Relaxed structures: In3Ge

In In3Ge, every In atom was replaced by Li, Fe or Cd. Each began in the structure of In3Ge, and the atoms and the lattice relaxed within its symmetry.

In3Ge (Fm-3m), unstable to distortion according to a learned potential, relaxed in PBEsol (GPAW):
{"group": "Fm-3m", "cell": {"a": 7.233}, "sites": [["Ge", "4a", 0, 0, 0], ["In", "4b", 0, 0, 0.5], ["In", "8c", 0.25, 0.25, 0.25]]}

Cd3Ge (Fm-3m), unstable to distortion according to a learned potential, relaxed in PBEsol (GPAW):
{"group": "Fm-3m", "cell": {"a": 6.923}, "sites": [["Cd", "4b", 0, 0, 0.5], ["Cd", "8c", 0.25, 0.25, 0.25], ["Ge", "4a", 0, 0, 0]]}

Li3Ge (Fm-3m), held on the lattice of In3Ge, relaxed in PBEsol (GPAW):
{"group": "Fm-3m", "cell": {"a": 7.233}, "sites": [["Ge", "4a", 0, 0, 0], ["Li", "4b", 0, 0, 0.5], ["Li", "8c", 0.25, 0.25, 0.25]]}
